Relaxed structures: CuYSn

In CuYSn, every Sn atom was replaced by Ge or In. Each began in the structure of CuYSn, and the atoms and the lattice relaxed within its symmetry.

CuYSn (P63mc), relaxed in PBEsol (our DFT code):
{"group": "P6_3mc", "cell": {"a": 4.478, "c": 7.185}, "sites": [["Cu", "2b", "1/3", "2/3", 0.1883], ["Sn", "2b", "1/3", "2/3", 0.7775], ["Y", "2a", 0, 0, 0.0081]]}

CuYSn (P63mc), relaxed in AM05 (VASP):
{"group": "P6_3mc", "cell": {"a": 4.487, "c": 7.175}, "sites": [["Cu", "2b", "1/3", "2/3", 0.1898], ["Sn", "2b", "1/3", "2/3", 0.7766], ["Y", "2a", 0, 0, 0.0074]]}

CuYSn (P63mc), relaxed in OFR2 (VASP):
{"group": "P6_3mc", "cell": {"a": 4.481, "c": 7.237}, "sites": [["Cu", "2b", "1/3", "2/3", 0.1858], ["Sn", "2b", "1/3", "2/3", 0.7789], ["Y", "2a", 0, 0, 0.0092]]}

CuYSn (P63mc), relaxed in LDA (CP2K):
{"group": "P6_3mc", "cell": {"a": 4.429, "c": 7.13}, "sites": [["Cu", "2b", "1/3", "2/3", 0.1859], ["Sn", "2b", "1/3", "2/3", 0.7784], ["Y", "2a", 0, 0, 0.0096]]}

CuYGe (P63mc), relaxed in AM05 (VASP):
{"group": "P6_3mc", "cell": {"a": 4.215, "c": 7.154}, "sites": [["Cu", "2b", "1/3", "2/3", 0.2147], ["Ge", "2b", "1/3", "2/3", 0.7657], ["Y", "2a", 0, 0, 0.4935]]}

CuYGe (P63mc), relaxed in HISS (our DFT code):
{"group": "P6_3mc", "cell": {"a": 4.22, "c": 7.427}, "sites": [["Cu", "2b", "1/3", "2/3", 0.2295], ["Ge", "2b", "1/3", "2/3", 0.7536], ["Y", "2a", 0, 0, 0.4908]]}

CuYIn (P63/mmc), unstable to distortion according to a learned potential, relaxed in PBEsol (our DFT code):
{"group": "P6_3/mmc", "cell": {"a": 4.556, "c": 6.954}, "sites": [["Cu", "2d", "1/3", "2/3", 0.75], ["In", "2c", "1/3", "2/3", 0.25], ["Y", "2a", 0, 0, 0]]}

CuYIn (P63/mmc), unstable to distortion according to a learned potential, relaxed in AM05 (VASP):
{"group": "P6_3/mmc", "cell": {"a": 4.568, "c": 6.936}, "sites": [["Cu", "2d", "1/3", "2/3", 0.75], ["In", "2c", "1/3", "2/3", 0.25], ["Y", "2a", 0, 0, 0]]}

CuYIn (P63/mmc), unstable to distortion according to a learned potential, relaxed in r2SCAN (our DFT code):
{"group": "P6_3/mmc", "cell": {"a": 4.58, "c": 7.121}, "sites": [["Cu", "2d", "1/3", "2/3", 0.75], ["In", "2c", "1/3", "2/3", 0.25], ["Y", "2a", 0, 0, 0]]}

CuYIn (P63/mmc), unstable to distortion according to a learned potential, relaxed in OFR2 (VASP):
{"group": "P6_3/mmc", "cell": {"a": 4.547, "c": 7.044}, "sites": [["Cu", "2d", "1/3", "2/3", 0.75], ["In", "2c", "1/3", "2/3", 0.25], ["Y", "2a", 0, 0, 0]]}

CuYIn (P63/mmc), unstable to distortion according to a learned potential, relaxed in HSE06 (our DFT code):
{"group": "P6_3/mmc", "cell": {"a": 4.624, "c": 7.085}, "sites": [["Cu", "2d", "1/3", "2/3", 0.75], ["In", "2c", "1/3", "2/3", 0.25], ["Y", "2a", 0, 0, 0]]}

CuYIn (P63/mmc), unstable to distortion according to a learned potential, relaxed in HISS (our DFT code):
{"group": "P6_3/mmc", "cell": {"a": 4.615, "c": 7.1}, "sites": [["Cu", "2d", "1/3", "2/3", 0.75], ["In", "2c", "1/3", "2/3", 0.25], ["Y", "2a", 0, 0, 0]]}

CuYIn (P63/mmc), unstable to distortion according to a learned potential, relaxed in LDA (CP2K):
{"group": "P6_3/mmc", "cell": {"a": 4.507, "c": 6.875}, "sites": [["Cu", "2d", "1/3", "2/3", 0.75], ["In", "2c", "1/3", "2/3", 0.25], ["Y", "2a", 0, 0, 0]]}

CuYGe (P63mc), held on the lattice of CuYSn, relaxed in PBEsol (our DFT code):
{"group": "P6_3mc", "cell": {"a": 4.478, "c": 7.185}, "sites": [["Cu", "2b", "1/3", "2/3", 0.2013], ["Ge", "2b", "1/3", "2/3", 0.7762], ["Y", "2a", 0, 0, 0.4964]]}

CuYGe (P63mc), held on the lattice of CuYSn, relaxed in AM05 (VASP):
{"group": "P6_3mc", "cell": {"a": 4.487, "c": 7.175}, "sites": [["Cu", "2b", "1/3", "2/3", 0.2026], ["Ge", "2b", "1/3", "2/3", 0.7754], ["Y", "2a", 0, 0, 0.4959]]}

CuYGe (P63mc), held on the lattice of CuYSn, relaxed in r2SCAN (our DFT code):
{"group": "P6_3mc", "cell": {"a": 4.512, "c": 7.32}, "sites": [["Cu", "2b", "1/3", "2/3", 0.2014], ["Ge", "2b", "1/3", "2/3", 0.7768], ["Y", "2a", 0, 0, 0.4957]]}

CuYGe (P63mc), held on the lattice of CuYSn, relaxed in OFR2 (VASP):
{"group": "P6_3mc", "cell": {"a": 4.481, "c": 7.237}, "sites": [["Cu", "2b", "1/3", "2/3", 0.2008], ["Ge", "2b", "1/3", "2/3", 0.777], ["Y", "2a", 0, 0, 0.4961]]}

CuYGe (P63mc), held on the lattice of CuYSn, relaxed in HSE06 (our DFT code):
{"group": "P6_3mc", "cell": {"a": 4.532, "c": 7.301}, "sites": [["Cu", "2b", "1/3", "2/3", 0.2028], ["Ge", "2b", "1/3", "2/3", 0.7774], ["Y", "2a", 0, 0, 0.4938]]}

CuYGe (P63mc), held on the lattice of CuYSn, relaxed in HISS (our DFT code):
{"group": "P6_3mc", "cell": {"a": 4.523, "c": 7.304}, "sites": [["Cu", "2b", "1/3", "2/3", 0.2036], ["Ge", "2b", "1/3", "2/3", 0.777], ["Y", "2a", 0, 0, 0.4933]]}
